Relaxed structures: In8P6AsSb

Shear strain was applied to In8P6AsSb between [001] and [010]. The strain is the decrease of the right angle between them, in hundredths of a radian. Indices refer to the conventional cell of the ordered crystal (Cm). Only the atoms relaxed in the strained cells.

In8P6AsSb (Cm), +1.12% shear strain between [001] and [010], relaxed in PBE (VASP):
16
Lattice="0.024 4.2912 0 7.4385 0.0417 0 -1.2598 -2.1526 -14.0219" pbc="T T T"
In 2.348 0.006 -13.906
In -1.083 2.145 -13.877
P 2.439 0.018 -11.327
P 6.233 2.186 -11.302
In 3.728 2.163 -10.55
In -0.012 -0.003 -10.436
P 3.733 2.168 -7.957
P -0.017 0.002 -7.856
In 4.919 0.022 -7.077
In 1.278 2.147 -7.096
P 4.909 0.026 -4.486
As 1.282 2.157 -4.425
In 6.159 2.168 -3.711
In 2.514 0.011 -3.45
Sb 6.199 2.196 -0.897
P 2.509 0.017 -0.833

In8P6AsSb (Cm), +2.25% shear strain between [001] and [010], relaxed in PBE (VASP):
16
Lattice="0.0483 4.2912 0 7.4385 0.0837 0 -1.2719 -2.1596 -14.0219" pbc="T T T"
In 2.348 0.01 -13.906
In -1.071 2.142 -13.877
P 2.439 0.036 -11.328
P 6.246 2.226 -11.302
In 3.741 2.18 -10.55
In -0.012 -0.006 -10.436
P 3.745 2.192 -7.957
P -0.017 0.005 -7.856
In 4.919 0.045 -7.077
In 1.29 2.149 -7.096
P 4.909 0.054 -4.486
As 1.294 2.169 -4.425
In 6.171 2.194 -3.71
In 2.514 0.021 -3.45
Sb 6.211 2.246 -0.897
P 2.509 0.031 -0.833

In8P6AsSb (Cm), +3.38% shear strain between [001] and [010], relaxed in PBE (VASP):
16
Lattice="0.0725 4.2912 0 7.4385 0.1257 0 -1.284 -2.1667 -14.0219" pbc="T T T"
In 2.348 0.013 -13.906
In -1.059 2.138 -13.876
P 2.439 0.054 -11.328
P 6.257 2.267 -11.302
In 3.753 2.198 -10.549
In -0.012 -0.008 -10.435
P 3.757 2.216 -7.957
P -0.016 0.009 -7.856
In 4.92 0.068 -7.077
In 1.303 2.151 -7.096
P 4.909 0.083 -4.486
As 1.306 2.18 -4.425
In 6.184 2.221 -3.71
In 2.514 0.031 -3.45
Sb 6.221 2.295 -0.897
P 2.508 0.044 -0.834
